Relaxed structures: AgCuBr2

Films of AgCuBr2 with (11-20) faces were cut to different thicknesses. Each has the bulk's composition, and bare surfaces. Indices refer to the conventional cell of the ordered crystal (P3m1). The in-plane lattice was held at the bulk's, and all atoms relaxed.

The (11-20) surface of AgCuBr2 (P3m1), 4.2 Å film, relaxed in PBE (VASP):
8
Lattice="7.1537 0 0 0 7.2287 0 0 0 15.0865" pbc="T T F"
Br 6.842 5.931 6.168
Br 3.547 3.691 6.57
Cu 4.689 5.755 7.133
Ag 1.019 3.899 7.299
Ag 1.019 0.285 7.788
Cu 4.689 2.14 7.954
Br 3.547 0.077 8.517
Br 6.842 2.317 8.919

The (11-20) surface of AgCuBr2 (P3m1), 6.3 Å film, relaxed in PBE (VASP):
12
Lattice="7.1537 0 0 0 7.2287 0 0 0 17.173" pbc="T T F"
Br 6.775 6.117 6.213
Br 3.601 3.488 6.444
Ag 1.134 4.147 7.064
Cu 4.716 5.487 7.262
Br 6.949 2.317 8.587
Cu 4.654 3.161 8.587
Ag 0.76 6.778 8.587
Br 3.474 7.097 8.587
Cu 4.716 5.487 9.911
Ag 1.134 4.147 10.109
Br 3.601 3.488 10.729
Br 6.775 6.117 10.96

The (11-20) surface of AgCuBr2 (P3m1), 8.3 Å film, relaxed in PBE (VASP):
16
Lattice="7.1537 0 0 0 7.2287 0 0 0 19.2595" pbc="T T F"
Br 6.72 6.124 6.174
Br 3.552 3.421 6.464
Ag 1.125 4.224 7.035
Cu 4.688 5.384 7.203
Ag 0.91 6.943 8.363
Br 6.971 2.374 8.558
Cu 4.621 2.997 8.566
Br 3.606 7.084 8.56
Br 3.606 3.47 10.699
Br 6.971 5.989 10.702
Cu 4.621 6.611 10.694
Ag 0.91 3.329 10.897
Cu 4.688 1.77 12.057
Ag 1.125 0.61 12.225
Br 3.552 7.036 12.795
Br 6.72 2.51 13.086
